Relaxed structures: BiNbO4

In BiNbO4, a fraction x of the Bi atoms was replaced by Sb. Every composition used one cell of 24 atoms with 4 of these sites, and the atoms and the lattice relaxed.

BiSbNb2O8 (P-1), relaxed in PBEsol:
{"group": "P-1", "cell": {"a": 5.497, "b": 7.624, "c": 7.926, "alpha": 102.04, "beta": 90.89, "gamma": 93.31}, "sites": [["Bi", "2i", 0.2716, 0.1256, 0.3732], ["Nb", "2i", 0.259, 0.6813, 0.8254], ["Nb", "2i", 0.2788, 0.647, 0.3165], ["O", "2i", 0.0324, 0.8372, 0.3505], ["O", "2i", 0.0676, 0.4422, 0.2847], ["O", "2i", 0.0737, 0.903, 0.8171], ["O", "2i", 0.2112, 0.6714, 0.0524], ["O", "2i", 0.3474, 0.6847, 0.5519], ["O", "2i", 0.4171, 0.4522, 0.7654], ["O", "2i", 0.4537, 0.1674, 0.1372], ["O", "2i", 0.4828, 0.1051, 0.6748], ["Sb", "2i", 0.2142, 0.1612, 0.8529]]}
